Relaxed structures: Ni3In2Bi

The In and Bi atoms of Ni3In2Bi were arranged in different patterns on the sites that they share. All patterns used one cell of 12 atoms with 6 of these sites, and the atoms and the lattice relaxed.

Ni3In2Bi (P-6m2), relaxed in PBEsol (Quantum ESPRESSO):
{"group": "P-6m2", "cell": {"a": 5.289, "c": 4.353}, "sites": [["Bi", "1b", 0, 0, 0.5], ["In", "1d", "1/3", "2/3", 0.5], ["In", "1e", "2/3", "1/3", 0], ["Ni", "3j", 0.1694, 0.3388, 0]]}

Ni3In2Bi (P63/mmc), relaxed in PBEsol (Quantum ESPRESSO):
{"group": "P6_3/mmc", "cell": {"a": 5.287, "c": 8.725}, "sites": [["Bi", "2c", "1/3", "2/3", 0.25], ["In", "2a", 0, 0, 0], ["In", "2d", "1/3", "2/3", 0.75], ["Ni", "6g", 0, 0.5, 0]]}
